MgMnBi2 (P4/nmm)

MgMnBi2 was built from CaMnBi2 (P4/nmm) by replacing Ca by Mg.

Method
Structure relaxed by PBEsol in the program VASP. Relaxed separately: the machine-learned potential MACE-MPA-0.

Computing times, on virtual CPUs of a shared server
Method | k-points | One run
PBEsol (VASP) | 9×9×4 | 72 s on 8 CPUs
MACE-MPA-0 | n/a | under 1 s on 1 CPU
One run is the wall time to compute the 8-atom cell from scratch, at fixed geometry with those k-points, plus any analysis of its bands, orbitals and charges, which differs between methods.

A machine-learned potential finds that this structure, once disturbed, distorts and gains at least 61 meV per atom. The density of states is a broadened average over interpolated bands, and can be 20% or more from the value at the Fermi level itself. The formation energy's elemental references include antiferromagnetic fcc Mn. Bulk MgMnBi2 was computed with one antiparallel order, which can lower its symmetry. At its relaxed geometry under PBEsol, the parallel order ends about 55 meV per magnetic atom higher, and no other order was tried.

Structure
The crystal is tetragonal (P4/nmm). Its primitive cell in fractional coordinates:
a, b, c = 4.423, 4.423, 9.706 Å; α, β, γ = 90°, 90°, 90°
Mg 0 0.5 0.775
Mg 0.5 0 0.225
Mn 0 0 0
Mn 0.5 0.5 0
Bi 0 0 0.5
Bi 0.5 0.5 0.5
Bi 0 0.5 0.1746
Bi 0.5 0 0.8254

Properties
Property | PBEsol | MACE-MPA-0
Formation energy (eV/atom) | 0.129 | 0.104
Volume per atom (Å³) | 23.73 | 24.81
Density of states at E_F (states/eV per atom) | 0.64 | n/a

It has no band gap in PBEsol, and the states at the Fermi level are mainly Mn d and Bi p.

Stability
At 0 K, MACE-MPA-0 finds it unstable, with imaginary vibration at the zone centre (down to 25i cm⁻¹). In PBEsol it is unstable against its elements.